Relaxed structures: PdPtSe4O10

In PdPtSe4O10, every Se atom was replaced by S or Te. Each began in the structure of PdPtSe4O10, and the atoms and the lattice relaxed within its symmetry.

PdPtS4O10 (P-1), held on the lattice of PdPtSe4O10, relaxed in rVV10:
{"group": "P-1", "cell": {"a": 5.762, "b": 6.722, "c": 7.074, "alpha": 104.62, "beta": 91.18, "gamma": 115.11}, "sites": [["O", "2i", 0.0972, 0.7419, 0.3607], ["O", "2i", 0.1076, 0.7465, 0.0045], ["O", "2i", 0.3563, 0.2545, 0.488], ["O", "2i", 0.3614, 0.2563, 0.1311], ["O", "2i", 0.4843, 0.0003, 0.7457], ["Pd", "1b", 0, 0, 0.5], ["Pt", "1a", 0, 0, 0], ["S", "2i", 0.2498, 0.7373, 0.1872], ["S", "2i", 0.4869, 0.7376, 0.6845]]}
